Relaxed structures: Pb2SeTe

Films of Pb2SeTe with (100) faces were cut to different thicknesses. Each has the bulk's composition, and bare surfaces. Indices refer to the conventional cell of the ordered crystal (Pmn21). On the cubic axes of the simpler crystal in which Se and Te aren't told apart, (100) is of the type {110}. The in-plane lattice was held at the bulk's, and all atoms relaxed.

Pb2SeTe (Pmn21), relaxed in HSE06:
{"group": "Pmn2_1", "cell": {"a": 4.482, "b": 12.698, "c": 4.56}, "sites": [["Pb", "2a", 0, 0.366, 0.2508], ["Pb", "2a", 0, 0.881, 0.29], ["Se", "2a", 0, 0.1229, 0.2223], ["Te", "2a", 0, 0.6255, 0.237]]}

Pb2SeTe (Pmn21), relaxed in r2SCAN:
{"group": "Pmn2_1", "cell": {"a": 4.49, "b": 12.72, "c": 4.569}, "sites": [["Pb", "2a", 0, 0.3659, 0.2502], ["Pb", "2a", 0, 0.8813, 0.2906], ["Se", "2a", 0, 0.1227, 0.2226], ["Te", "2a", 0, 0.6259, 0.2367]]}

The (100) surface of Pb2SeTe (Pmn21), 4.5 Å film, relaxed in HSE06:
8
Lattice="12.697 0 0 0 4.5599 0 0 0 15.2708" pbc="T T F"
Te 7.933 1.14 6.446
Pb 11.251 1.14 6.563
Pb 4.645 1.14 6.858
Se 1.564 1.14 7.001
Se 11.133 3.42 8.27
Pb 8.052 3.42 8.413
Pb 1.446 3.42 8.708
Te 4.764 3.42 8.825

The (100) surface of Pb2SeTe (Pmn21), 4.5 Å film, relaxed in PBEsol:
8
Lattice="12.5621 0 0 0 4.4556 0 0 0 15.2708" pbc="T T F"
Te 7.839 1.114 6.392
Pb 11.109 1.114 6.598
Se 1.558 1.114 6.93
Pb 4.607 1.114 6.883
Se 11.005 3.342 8.341
Pb 7.956 3.342 8.388
Pb 1.453 3.342 8.673
Te 4.723 3.342 8.879

The (100) surface of Pb2SeTe (Pmn21), 4.5 Å film, relaxed in r2SCAN:
8
Lattice="12.7209 0 0 0 4.5689 0 0 0 15.2708" pbc="T T F"
Te 7.951 1.142 6.452
Pb 11.279 1.142 6.538
Pb 4.647 1.142 6.846
Se 1.564 1.142 7.023
Se 11.157 3.427 8.248
Pb 8.074 3.427 8.425
Pb 1.442 3.427 8.733
Te 4.77 3.427 8.819

The (100) surface of Pb2SeTe (Pmn21), 6.8 Å film, relaxed in HSE06:
12
Lattice="12.697 0 0 0 4.5599 0 0 0 17.5417" pbc="T T F"
Te 8.163 1.14 6.509
Pb 4.357 1.14 6.628
Se 1.738 1.139 6.733
Pb 10.977 1.14 6.785
Pb 1.568 3.422 8.771
Te 4.842 3.42 8.771
Pb 8.054 3.42 8.771
Se 11.187 3.42 8.771
Se 1.738 1.139 10.809
Pb 10.977 1.14 10.757
Pb 4.357 1.14 10.914
Te 8.163 1.14 11.032

The (100) surface of Pb2SeTe (Pmn21), 6.8 Å film, relaxed in PBEsol:
12
Lattice="12.5621 0 0 0 4.4556 0 0 0 17.5417" pbc="T T F"
Te 8.054 1.115 6.52
Pb 4.337 1.113 6.624
Se 1.696 1.113 6.737
Pb 10.889 1.115 6.792
Pb 1.548 3.341 8.771
Te 4.789 3.341 8.771
Pb 7.959 3.343 8.771
Se 11.067 3.343 8.771
Pb 10.889 1.115 10.749
Se 1.696 1.113 10.805
Pb 4.337 1.113 10.917
Te 8.054 1.115 11.022

The (100) surface of Pb2SeTe (Pmn21), 6.8 Å film, relaxed in r2SCAN:
12
Lattice="12.7209 0 0 0 4.5689 0 0 0 17.5417" pbc="T T F"
Te 8.18 1.142 6.506
Pb 4.367 1.142 6.619
Se 1.739 1.142 6.733
Pb 11.007 1.142 6.782
Pb 1.56 3.428 8.771
Te 4.849 3.427 8.771
Pb 8.06 3.427 8.771
Se 11.212 3.427 8.771
Se 1.739 1.142 10.808
Pb 11.007 1.142 10.76
Pb 4.367 1.142 10.922
Te 8.18 1.142 11.036

The (100) surface of Pb2SeTe (Pmn21), 9.1 Å film, relaxed in HSE06:
16
Lattice="12.697 0 0 0 4.5599 0 0 0 19.8125" pbc="T T F"
Te 7.863 1.14 6.291
Pb 4.737 1.14 6.723
Pb 11.331 1.14 6.667
Se 1.512 1.14 6.937
Pb 8.021 3.42 8.305
Se 11.066 3.42 8.404
Pb 1.512 3.42 8.708
Te 4.734 3.42 8.723
Te 7.963 1.14 11.09
Pb 11.185 1.14 11.104
Se 1.631 1.14 11.408
Pb 4.676 1.14 11.508
Se 11.185 3.42 12.875
Pb 1.366 3.42 13.146
Pb 7.96 3.42 13.09
Te 4.834 3.42 13.521

The (100) surface of Pb2SeTe (Pmn21), 9.1 Å film, relaxed in PBEsol:
16
Lattice="12.5621 0 0 0 4.4556 0 0 0 19.8125" pbc="T T F"
Te 7.83 1.114 6.289
Pb 4.632 1.114 6.809
Pb 11.137 1.114 6.767
Se 1.547 1.114 6.901
Pb 7.931 3.342 8.333
Se 10.974 3.342 8.553
Pb 1.508 3.342 8.714
Te 4.729 3.342 8.834
Te 7.833 1.114 10.978
Pb 11.054 1.114 11.099
Se 1.589 1.114 11.26
Pb 4.631 1.114 11.479
Se 11.015 3.342 12.911
Pb 1.425 3.342 13.045
Pb 7.931 3.342 13.004
Te 4.732 3.342 13.523

The (100) surface of Pb2SeTe (Pmn21), 9.1 Å film, relaxed in r2SCAN:
16
Lattice="12.7209 0 0 0 4.5689 0 0 0 19.8125" pbc="T T F"
Te 7.864 1.142 6.281
Pb 11.353 1.142 6.644
Pb 4.735 1.142 6.718
Se 1.504 1.142 6.979
Pb 8.033 3.427 8.3
Se 11.073 3.427 8.383
Te 4.729 3.427 8.728
Pb 1.506 3.427 8.754
Te 7.992 1.142 11.084
Pb 11.215 1.142 11.059
Se 1.648 1.142 11.43
Pb 4.688 1.142 11.512
Se 11.217 3.427 12.833
Pb 7.985 3.427 13.094
Pb 1.368 3.427 13.168
Te 4.857 3.427 13.531

The (100) surface of Pb2SeTe (Pmn21), 11.4 Å film, relaxed in HSE06:
20
Lattice="12.697 0 0 0 4.5599 0 0 0 22.0834" pbc="T T F"
Te 8.139 1.14 6.464
Pb 4.371 1.14 6.654
Se 1.665 1.14 6.854
Pb 11.039 1.14 6.897
Pb 8.038 3.42 8.605
Te 4.835 3.42 8.692
Pb 1.537 3.42 8.777
Se 11.178 3.42 8.794
Se 1.743 1.14 11.042
Pb 4.48 1.14 11.042
Te 8.08 1.14 11.042
Pb 11.001 1.14 11.042
Pb 1.537 3.42 13.306
Se 11.178 3.42 13.29
Te 4.835 3.42 13.391
Pb 8.038 3.42 13.478
Se 1.665 1.14 15.229
Pb 11.039 1.14 15.187
Pb 4.371 1.14 15.43
Te 8.139 1.14 15.62

The (100) surface of Pb2SeTe (Pmn21), 11.4 Å film, relaxed in PBEsol:
20
Lattice="12.5621 0 0 0 4.4556 0 0 0 22.0834" pbc="T T F"
Te 8.027 1.113 6.488
Pb 4.356 1.114 6.669
Se 1.626 1.114 6.869
Pb 10.949 1.113 6.931
Pb 7.952 3.341 8.642
Te 4.786 3.342 8.728
Pb 1.523 3.342 8.814
Se 11.054 3.341 8.845
Se 1.686 1.114 11.042
Pb 4.461 1.114 11.042
Te 7.955 1.114 11.042
Pb 10.913 1.114 11.042
Se 11.054 3.341 13.238
Pb 1.523 3.342 13.269
Te 4.786 3.342 13.355
Pb 7.952 3.341 13.442
Se 1.626 1.114 15.215
Pb 10.949 1.113 15.153
Pb 4.356 1.114 15.414
Te 8.027 1.113 15.595

The (100) surface of Pb2SeTe (Pmn21), 11.4 Å film, relaxed in r2SCAN:
20
Lattice="12.7209 0 0 0 4.5689 0 0 0 22.0834" pbc="T T F"
Te 8.158 1.142 6.455
Pb 4.377 1.143 6.642
Se 1.666 1.143 6.855
Pb 11.068 1.142 6.893
Pb 8.048 3.426 8.601
Te 4.844 3.427 8.688
Pb 1.531 3.426 8.782
Se 11.203 3.427 8.797
Se 1.741 1.143 11.042
Pb 4.492 1.143 11.042
Te 8.096 1.142 11.042
Pb 11.032 1.141 11.042
Pb 1.531 3.426 13.302
Se 11.203 3.427 13.287
Te 4.844 3.427 13.395
Pb 8.048 3.426 13.482
Se 1.666 1.143 15.228
Pb 11.068 1.142 15.19
Pb 4.377 1.143 15.442
Te 8.158 1.142 15.628
